Relaxed structures: Na2AgCuO4

One point defect at a time was put into strained Na2AgCuO4: Ag vacancy; Cu-on-Ag antisite. The perfect cell has 32 atoms. Its lattice was held, and the atoms relaxed.

Na2AgCuO4 (Pm), under +0.5% of biaxial strain in the (100) plane (on the ordered crystal's own axes), relaxed in PBE (VASP):
{"group": "Pm", "cell": {"a": 3.756, "b": 5.658, "c": 5.906, "beta": 108.54}, "sites": [["Ag", "1b", 0.0039, 0.5, 0.0078], ["Cu", "1a", 0.9971, 0, 0.9941], ["Na", "1a", 0.7105, 0, 0.4211], ["Na", "1b", 0.287, 0.5, 0.5739], ["O", "2c", 0.1174, 0.2263, 0.235], ["O", "2c", 0.8834, 0.2398, 0.7666]]}

A neutral Ag vacancy in Na2AgCuO4 (Pm), under +0.5% of biaxial strain in the (100) plane (on the ordered crystal's own axes), 32-atom cell, spin-polarized, relaxed in PBE (VASP):
31
Lattice="-7.0998 3.5605 0 -4.7113 -3.5608 -5.6583 -4.7113 -3.5608 5.6583" pbc="T T T"
O -5.95 -4.036 -4.368
O -10.58 0.377 -4.312
Na -7.761 -4.6 -2.829
Ag -10.637 -3.526 -2.829
Na -8.745 -0.913 -2.829
Ag -11.833 -0.083 -2.829
O -5.95 -4.036 -1.29
O -9.355 -3.124 -1.325
O -10.58 0.377 -1.346
O -4.607 0.456 -1.337
O -11.811 -3.945 -1.235
O -7.127 -0.397 -1.221
Cu -5.823 0.046 -0.077
Na -13.468 -2.543 -0.007
Na -7.491 -2.509 -0.023
Cu -11.798 -0.018 0
Na -8.757 1.017 0.007
Na -2.78 1.051 0.023
Cu -7.087 3.543 0
Cu -10.535 -3.515 0.077
O -11.838 -3.958 1.221
O -7.1 -0.385 1.235
O -5.994 -3.975 1.27
O -9.318 -3.105 1.337
O -4.644 0.437 1.325
O -10.617 0.409 1.363
Na -8.065 -4.498 2.829
Ag -4.806 -3.575 2.829
Na -9.133 -1.249 2.829
O -10.617 0.409 4.295
O -5.994 -3.975 4.388

A neutral Cu-on-Ag antisite in Na2AgCuO4 (Pm), under +0.5% of biaxial strain in the (100) plane (on the ordered crystal's own axes), 32-atom cell, relaxed in PBE (VASP):
32
Lattice="-7.0998 3.5605 0 -4.7113 -3.5608 -5.6583 -4.7113 -3.5608 5.6583" pbc="T T T"
O -5.96 -3.98 -4.377
O -10.57 0.409 -4.305
Na -7.761 -4.581 -2.829
Ag -4.75 -3.581 -2.829
Na -8.919 -1.012 -2.829
Cu -5.924 -0.008 -2.829
O -4.719 0.398 -1.479
O -7.068 -0.393 -1.419
O -10.57 0.409 -1.354
O -5.96 -3.98 -1.281
O -9.399 -3.148 -1.33
O -11.853 -3.979 -1.239
Cu -5.869 0.009 -0.065
Cu -16.495 -3.549 0
Na -13.441 -2.527 0.008
Na -7.556 -2.537 0.017
Cu -11.783 0.012 0
Na -8.73 1.034 -0.008
Na -2.845 1.024 -0.017
Cu -10.58 -3.552 0.065
O -7.142 -0.418 1.239
O -5.969 -3.971 1.279
O -4.687 0.412 1.33
O -11.779 -3.953 1.419
O -10.575 0.413 1.357
O -9.43 -3.163 1.479
Na -7.792 -4.576 2.829
Ag -4.76 -3.573 2.829
Na -8.97 -1.046 2.829
Ag -5.957 -0.013 2.829
O -10.575 0.413 4.301
O -5.969 -3.971 4.379
